Relaxed structures: AuPd2InSn2

Films of AuPd2InSn2 with (10-10) faces were cut to different thicknesses. Each has the bulk's composition, and bare surfaces. Indices refer to the conventional cell of the ordered crystal (P-3m1). The in-plane lattice was held at the bulk's, and all atoms relaxed.

The (10-10) surface of AuPd2InSn2 (P-3m1), 4.0 Å film, relaxed in r2SCAN:
6
Lattice="4.5478 0 0 0 6.7641 0 0 0 15.6464" pbc="T T F"
Sn 0 3.377 6.034
In 2.274 0 7.823
Pd 0 1.423 7.828
Au 2.274 3.382 7.823
Pd 0 5.341 7.819
Sn 0 3.387 9.612

The (10-10) surface of AuPd2InSn2 (P-3m1), 4.0 Å film, relaxed in PBEsol:
6
Lattice="4.5845 0 0 0 6.3846 0 0 0 15.6464" pbc="T T F"
Sn 0 3.185 5.951
In 2.292 0 7.823
Pd 0 1.371 7.83
Au 2.292 3.192 7.823
Pd 0 5.014 7.817
Sn 0 3.2 9.696

The (10-10) surface of AuPd2InSn2 (P-3m1), 7.9 Å film, relaxed in r2SCAN:
12
Lattice="4.5478 0 0 0 6.7641 0 0 0 19.6161" pbc="T T F"
Sn 0 2.988 6.468
Au 2.274 4.402 6.713
Pd 0 5.826 7.353
In 2.274 0.317 7.869
Pd 0 1.624 8.784
Sn 0 4.359 9.492
Sn 2.274 2.406 10.124
Pd 2.274 5.14 10.832
In 0 6.448 11.747
Pd 2.274 0.938 12.263
Au 0 2.362 12.903
Sn 2.274 3.776 13.149

The (10-10) surface of AuPd2InSn2 (P-3m1), 7.9 Å film, relaxed in PBEsol:
12
Lattice="4.5845 0 0 0 6.3846 0 0 0 19.6161" pbc="T T F"
Sn 0 2.483 6.494
Au 2.292 3.912 6.856
Pd 0 5.478 7.148
In 2.292 0.213 7.9
Pd 0 1.339 8.997
Sn 0 4.143 9.371
Sn 2.292 2.241 10.245
Pd 2.292 5.046 10.619
In 0 6.172 11.716
Pd 2.292 0.907 12.468
Au 0 2.472 12.761
Sn 2.292 3.901 13.122

The (10-10) surface of AuPd2InSn2 (P-3m1), 11.9 Å film, relaxed in r2SCAN:
18
Lattice="4.5478 0 0 0 6.7641 0 0 0 23.5857" pbc="T T F"
Sn 0 2.968 6.82
Pd 0 5.743 7.004
In 2.274 0.407 7.427
Au 2.274 4.207 7.972
Pd 0 1.151 8.98
Sn 0 4.995 9.515
Sn 2.274 2.422 10.218
Pd 2.274 6.515 10.245
In 0 0 11.793
Au 0 3.382 11.793
Pd 2.274 0.249 13.34
Sn 2.274 4.342 13.368
Sn 0 1.769 14.071
Pd 0 5.614 14.606
Au 2.274 2.557 15.614
In 2.274 6.357 16.158
Pd 0 1.022 16.581
Sn 0 3.796 16.766

The (10-10) surface of AuPd2InSn2 (P-3m1), 11.9 Å film, relaxed in PBEsol:
18
Lattice="4.5845 0 0 0 6.3846 0 0 0 23.5857" pbc="T T F"
Sn 0 2.839 6.69
Pd 0 5.672 6.983
In 2.292 0.63 7.471
Au 2.292 4.088 7.817
Pd 0 1.256 9.128
Sn 0 4.729 9.41
Sn 2.292 2.408 10.243
Pd 2.292 6.106 10.255
In 0 0 11.793
Au 0 3.192 11.793
Pd 2.292 0.279 13.331
Sn 2.292 3.977 13.342
Sn 0 1.656 14.176
Pd 0 5.129 14.457
Au 2.292 2.297 15.769
In 2.292 5.755 16.115
Pd 0 0.713 16.602
Sn 0 3.546 16.896

The (10-10) surface of AuPd2InSn2 (P-3m1), 15.9 Å film, relaxed in r2SCAN:
24
Lattice="4.5478 0 0 0 6.7641 0 0 0 27.5553" pbc="T T F"
Sn 0 1.291 6.025
Au 2.274 2.834 6.31
In 2.274 5.312 7.75
Pd 0 3.262 8.081
Pd 0 0.139 8.511
Sn 2.274 1.883 8.905
Sn 0 4.72 10.284
Pd 2.274 6.404 10.468
In 0 1.12 11.217
Au 0 3.458 12.691
Pd 2.274 1.335 12.887
Sn 2.274 5.392 12.947
Sn 0 1.372 14.608
Pd 0 5.429 14.668
Au 2.274 3.306 14.865
In 2.274 5.644 16.339
Pd 0 0.36 17.087
Sn 2.274 2.044 17.271
Sn 0 4.881 18.65
Pd 2.274 6.625 19.044
Pd 2.274 3.502 19.474
In 0 1.452 19.805
Au 0 3.93 21.245
Sn 2.274 5.473 21.531

The (10-10) surface of AuPd2InSn2 (P-3m1), 15.9 Å film, relaxed in PBEsol:
24
Lattice="4.5845 0 0 0 6.3846 0 0 0 27.5553" pbc="T T F"
Sn 0 1.132 5.942
Au 2.292 2.592 6.248
In 2.292 5.097 7.643
Pd 0 3.151 7.896
Pd 0 0.127 8.476
Sn 2.292 1.914 8.932
Sn 0 4.386 10.222
Pd 2.292 6.029 10.403
In 0 0.999 11.207
Au 0 3.292 12.679
Pd 2.292 1.334 12.8
Sn 2.292 5.075 12.926
Sn 0 1.309 14.63
Pd 0 5.05 14.756
Au 2.292 3.093 14.876
In 2.292 5.385 16.349
Pd 0 0.356 17.152
Sn 2.292 1.999 17.334
Sn 0 4.47 18.623
Pd 2.292 6.258 19.079
Pd 2.292 3.234 19.659
In 0 1.288 19.912
Au 0 3.792 21.307
Sn 2.292 5.253 21.614
